Computed properties of BaY2ZnSe5 (I4/mcm)

This crystal was modelled from BaLa2ZnS5 (I4/mcm) by replacing S by Se, then replacing La by Y.

HSE06: hybrid DFT (our DFT code), gave the structure
r2SCAN: meta-GGA DFT (our DFT code), relaxed for itself
PET-MAD-S 1.6: machine-learned potential, relaxed for itself
TASK: meta-GGA DFT (GPAW), at the HSE06 geometry

Computing times, on virtual CPUs of a shared Intel Xeon server
Method | k-points | One run
HSE06 (our DFT code) | 4×4×4 | 1.7 min on 8 CPUs
r2SCAN (our DFT code) | 4×4×4 | 2.3 min on 2 CPUs
TASK (GPAW) | 4×4×4 | not given
HISS (our DFT code) | 2×2×2 | 78 s on 2 CPUs
PET-MAD-S 1.6 | n/a | 3.7 s on 1 CPU
One run is the wall time to compute the 18-atom cell from scratch, at fixed geometry with those k-points, plus any analysis of its bands, orbitals and charges, which differs between methods.

TASK is a meta-GGA for band gaps, whose exchange depends strongly on the kinetic energy density, with LDA correlation.

data_BaY2ZnSe5
_symmetry_space_group_name_H-M 'I4/mcm'
_symmetry_Int_Tables_number 140
_cell_length_a 8.022
_cell_length_b 8.022
_cell_length_c 14.133
_cell_angle_alpha 90
_cell_angle_beta 90
_cell_angle_gamma 90
loop_
_atom_site_label
_atom_site_fract_x
_atom_site_fract_y
_atom_site_fract_z
Se1 0 0 0
Se2 0.1499 0.3501 0.1297
Zn1 0 0.5 0.25
Ba1 0 0 0.25
Y1 0.342 0.158 0

Y has 8 Se at 2.85 to 3.08 Å; Zn has 4 Se at 2.40 Å.

At 0 K, PBEsol in our DFT code finds no imaginary vibration at the zone centre.

Property | Method and value
Band gap (eV) | HSE06 gives 1.38, r2SCAN gives 1.00, TASK gives 1.51
Formation energy (eV/atom) | HSE06 gives −1.841, r2SCAN gives −1.888, PET-MAD-S 1.6 gives −1.907
Volume per atom (Å³) | HSE06 gives 25.26, r2SCAN gives 25.33, PET-MAD-S 1.6 gives 25.26
Bulk modulus (GPa) | PET-MAD-S 1.6 gives 59
Harmonic-mean electron mass (m_e) | r2SCAN gives 0.431
Harmonic-mean hole mass (m_e) | r2SCAN gives 0.58
Shear modulus (GPa) | PET-MAD-S 1.6 gives 30
Debye temperature from elasticity (K) | PET-MAD-S 1.6 gives 262

In HSE06 the gap is direct. PBEsol in our DFT code disagrees on the band gap, giving 0.44 eV.